Relaxed structures: TaNbCo6

A uniaxial stress strained TaNbCo6 along [001]. Positive strain is tensile. The atoms and the rest of the lattice relaxed, so that the only stress is the imposed one.

TaNbCo6 (P4/mmm), +0.8% uniaxial strain along [001], relaxed in PBE (VASP):
{"group": "P4/mmm", "cell": {"a": 3.622, "c": 7.321}, "sites": [["Co", "1c", 0.5, 0.5, 0], ["Co", "1d", 0.5, 0.5, 0.5], ["Co", "4i", 0, 0.5, 0.2503], ["Nb", "1b", 0, 0, 0.5], ["Ta", "1a", 0, 0, 0]]}

TaNbCo6 (P4/mmm), +1.6% uniaxial strain along [001], relaxed in PBE (VASP):
{"group": "P4/mmm", "cell": {"a": 3.614, "c": 7.379}, "sites": [["Co", "1c", 0.5, 0.5, 0], ["Co", "1d", 0.5, 0.5, 0.5], ["Co", "4i", 0, 0.5, 0.2502], ["Nb", "1b", 0, 0, 0.5], ["Ta", "1a", 0, 0, 0]]}

TaNbCo6 (P4/mmm), +2.4% uniaxial strain along [001], relaxed in PBE (VASP):
{"group": "P4/mmm", "cell": {"a": 3.605, "c": 7.437}, "sites": [["Co", "1c", 0.5, 0.5, 0], ["Co", "1d", 0.5, 0.5, 0.5], ["Co", "4i", 0, 0.5, 0.2502], ["Nb", "1b", 0, 0, 0.5], ["Ta", "1a", 0, 0, 0]]}

TaNbCo6 (P4/mmm), +2.4% uniaxial strain along [001], other dimensions held, relaxed in PBE (VASP):
{"group": "P4/mmm", "cell": {"a": 3.631, "c": 7.437}, "sites": [["Co", "1c", 0.5, 0.5, 0], ["Co", "1d", 0.5, 0.5, 0.5], ["Co", "4i", 0, 0.5, 0.2502], ["Nb", "1b", 0, 0, 0.5], ["Ta", "1a", 0, 0, 0]]}
